Relaxed structures: PbTiO3

In PbTiO3, every Pb atom was replaced by Ca, Sn or Ba. Each began in the structure of PbTiO3, and the atoms and the lattice relaxed within its symmetry.

SnTiO3 (Pm-3m), unstable to distortion according to a learned potential, relaxed in PBE (GPAW):
{"group": "Pm-3m", "cell": {"a": 3.947}, "sites": [["O", "3c", 0, 0.5, 0.5], ["Sn", "1a", 0, 0, 0], ["Ti", "1b", 0.5, 0.5, 0.5]]}

BaTiO3 (Pm-3m), held on the lattice of PbTiO3, relaxed in PBE (GPAW):
{"group": "Pm-3m", "cell": {"a": 3.969}, "sites": [["Ba", "1a", 0, 0, 0], ["O", "3c", 0, 0.5, 0.5], ["Ti", "1b", 0.5, 0.5, 0.5]]}
